Crystal record: Ta2HfN3 (P-6)

Ta2HfN3 was modelled from Ta2NbN3 (P-6; itself made from TaN by substitution) by replacing Nb by Hf.

Method
Structure relaxed by LDA in the program Quantum ESPRESSO. Relaxed separately: the machine-learned potential MACE-MPA-0 and PW91 (VASP).

Computing times, on virtual CPUs of a shared server
Method | k-points | One run
LDA (Quantum ESPRESSO) | 8×8×12 | 2.2 min on 4 CPUs
PW91 (VASP) | 8×8×12 | not given
SCAN (VASP) | 8×8×12 | not given
MACE-MPA-0 | n/a | under 1 s on 1 CPU
One run is the wall time to compute the 6-atom cell from scratch, at fixed geometry with those k-points, plus any analysis of its bands, orbitals and charges, which differs between methods.

The density of states is a broadened average over interpolated bands, and can be 20% or more from the value at the Fermi level itself.

Properties
Formation energy (eV/atom): LDA gives −1.734, MACE-MPA-0 gives −1.194, PW91 gives −1.383
Volume per atom (Å³): LDA gives 11.41, MACE-MPA-0 gives 11.67, PW91 gives 11.99
Bulk modulus (GPa): MACE-MPA-0 gives 260
Density of states at E_F (states/eV per atom): LDA gives 0.22, PW91 gives 0.23

It has no band gap in LDA.

Stability
At 0 K, MACE-MPA-0 finds it unstable, with imaginary vibration in a supercell of 48 atoms (down to 48i cm⁻¹).

Structure
{"space_group": "P-6 (No. 174)", "abc_angstrom": [5.211, 5.211, 2.91], "angles": [90, 90, 120], "sites": [["N", "3j", 0.0081, 0.3928, 0], ["Hf", "1f", 0.6667, 0.3333, 0.5], ["Ta", "1a", 0, 0, 0], ["Ta", "1d", 0.3333, 0.6667, 0.5]]}